Relaxed structures: Cu2InAlO4

Films of Cu2InAlO4 with (10-10) faces were cut to different thicknesses. Each has the bulk's composition, and bare surfaces. The in-plane lattice was held at the bulk's, and all atoms relaxed.

Cu2InAlO4 (P-3m1), relaxed in r2SCAN:
{"group": "P-3m1", "cell": {"a": 3.067, "c": 11.545}, "sites": [["Al", "1a", 0, 0, 0], ["Cu", "2d", "1/3", "2/3", 0.2384], ["In", "1b", 0, 0, 0.5], ["O", "2d", "1/3", "2/3", 0.0783], ["O", "2d", "1/3", "2/3", 0.3978]]}

The (10-10) surface of Cu2InAlO4 (P-3m1), 5.3 Å film, relaxed in r2SCAN:
16
Lattice="3.0666 0 0 0 11.5448 0 0 0 17.4287" pbc="T T F"
O 0 4.612 6.29
Cu 0 2.809 6.594
O 0 0.981 6.767
In 1.533 5.53 7.298
Al 1.533 0.303 7.548
O 0 6.859 8.083
Cu 0 8.715 8.227
O 0 10.589 8.169
Cu 1.533 2.83 9.202
O 1.533 0.956 9.259
O 1.533 4.685 9.345
Al 0 11.242 9.881
In 0 6.015 10.13
O 1.533 10.564 10.662
Cu 1.533 8.736 10.835
O 1.533 6.933 11.139

The (10-10) surface of Cu2InAlO4 (P-3m1), 8.0 Å film, relaxed in r2SCAN:
24
Lattice="3.0666 0 0 0 11.5448 0 0 0 20.0859" pbc="T T F"
O 0 4.591 6.227
Cu 0 2.777 6.587
O 0 0.941 6.836
In 1.533 5.596 7.16
Al 1.533 0.249 7.63
O 0 6.88 8.047
Cu 0 8.736 8.33
O 0 10.617 8.362
O 1.533 4.649 9.12
O 1.533 0.974 9.301
Cu 1.533 2.823 9.26
Al 0 0 10.043
In 0 5.772 10.043
Cu 1.533 8.722 10.826
O 1.533 10.571 10.785
O 1.533 6.896 10.966
O 0 0.927 11.724
Cu 0 2.809 11.756
O 0 4.664 12.039
Al 1.533 11.296 12.456
In 1.533 5.949 12.926
O 0 10.604 13.249
Cu 0 8.768 13.499
O 0 6.954 13.859

The (10-10) surface of Cu2InAlO4 (P-3m1), 10.6 Å film, relaxed in r2SCAN:
32
Lattice="3.0666 0 0 0 11.5448 0 0 0 22.743" pbc="T T F"
O 0 4.547 6.169
Cu 0 2.746 6.609
O 0 0.917 6.92
In 1.533 5.57 7.08
Al 1.533 0.245 7.728
O 0 6.898 7.935
Cu 0 8.738 8.304
O 0 10.603 8.468
O 1.533 4.674 9.047
Cu 1.533 2.837 9.261
O 1.533 0.974 9.39
In 0 5.859 9.928
Al 0 11.513 10.149
O 1.533 6.913 10.952
Cu 1.533 8.75 10.98
O 1.533 10.605 10.96
O 0 0.94 11.783
Cu 0 2.795 11.763
O 0 4.632 11.791
Al 1.533 0.032 12.594
In 1.533 5.686 12.815
O 0 10.571 13.353
Cu 0 8.707 13.482
O 0 6.87 13.696
O 1.533 0.942 14.275
Cu 1.533 2.807 14.439
O 1.533 4.646 14.808
Al 0 11.3 15.015
In 0 5.975 15.663
O 1.533 10.627 15.823
Cu 1.533 8.799 16.134
O 1.533 6.998 16.574

The (10-10) surface of Cu2InAlO4 (P-3m1), 13.3 Å film, relaxed in r2SCAN:
40
Lattice="3.0666 0 0 0 11.5448 0 0 0 25.4002" pbc="T T F"
O 0 4.511 6.131
Cu 0 2.72 6.628
O 0 0.9 6.994
In 1.533 5.559 7.015
Al 1.533 0.23 7.808
O 0 6.899 7.866
Cu 0 8.733 8.31
O 0 10.594 8.555
O 1.533 4.66 8.98
Cu 1.533 2.832 9.277
O 1.533 0.97 9.467
In 0 5.846 9.848
Al 0 11.524 10.241
O 1.533 6.937 10.848
Cu 1.533 8.764 10.961
O 1.533 10.607 11.055
O 0 4.658 11.713
Cu 0 2.807 11.777
O 0 0.94 11.874
Al 1.533 0 12.7
In 1.533 5.772 12.7
O 0 10.605 13.526
Cu 0 8.738 13.623
O 0 6.887 13.687
O 1.533 0.938 14.345
Cu 1.533 2.781 14.439
O 1.533 4.608 14.553
Al 0 0.021 15.16
In 0 5.699 15.553
O 1.533 10.575 15.933
Cu 1.533 8.713 16.124
O 1.533 6.885 16.42
O 0 0.951 16.846
Cu 0 2.812 17.091
O 0 4.646 17.535
Al 1.533 11.315 17.592
In 1.533 5.986 18.386
O 0 10.645 18.406
Cu 0 8.824 18.772
O 0 7.034 19.269
